CeTi2Sn2Sb (P4mm)

This crystal was derived from CeTi2Ge2Sb (P4mm; itself made from CeTiGe by substitution) by replacing Ge by Sn.

Method
GPAW relaxed the cell in PBE, with GPAW's PBE PAW data sets, plane waves to 550 eV, Gaussian smearing of 0.1 eV. That geometry also served for r2SCAN (VASP). A copy was also relaxed with the machine-learned potential MACE-MPA-0.

Computing times, on virtual CPUs of a shared server
Method | k-points | One run
PBE (GPAW) | 10×10×5 | 4.8 min on 8 CPUs
r2SCAN (VASP) | 10×10×5 | not given
MACE-MPA-0 | n/a | under 1 s on 1 CPU
One run is the wall time to compute the 6-atom cell from scratch, at fixed geometry with those k-points, plus any analysis of its bands, orbitals and charges, which differs between methods.

A machine-learned potential finds that this structure, once disturbed, distorts and gains at least 154 meV per atom. The density of states is a broadened average over interpolated bands, and can be 20% or more from the value at the Fermi level itself. The spins were started parallel, and another order may lie lower.

Structure
data_CeTi2Sn2Sb
_symmetry_space_group_name_H-M 'P4mm'
_symmetry_Int_Tables_number 99
_cell_length_a 4.297
_cell_length_b 4.297
_cell_length_c 8.36
_cell_angle_alpha 90
_cell_angle_beta 90
_cell_angle_gamma 90
loop_
_atom_site_label
_atom_site_fract_x
_atom_site_fract_y
_atom_site_fract_z
Ti1 0 0.5 0.0114
Sn1 0.5 0.5 0.2655
Sn2 0 0 0.7811
Sb1 0 0 0.2674
Ce1 0.5 0.5 0.6632

Properties
Property | Method and value
Formation energy (eV/atom) | PBE gives −0.262, MACE-MPA-0 gives −0.269
Spin moment per atom (μB) | PBE gives 0.13, r2SCAN gives 0.55
Volume per atom (Å³) | PBE gives 25.72, MACE-MPA-0 gives 25.52
Density of states at E_F (states/eV per atom) | PBE gives 2.32, r2SCAN gives 1.30

It has no band gap in PBE, and the states at the Fermi level are mainly Ce f and Ti d. Local-orbital PBE in the program CP2K has no result, as it failed a test of convergence.

Stability
At 0 K, MACE-MPA-0 finds it unstable against strain.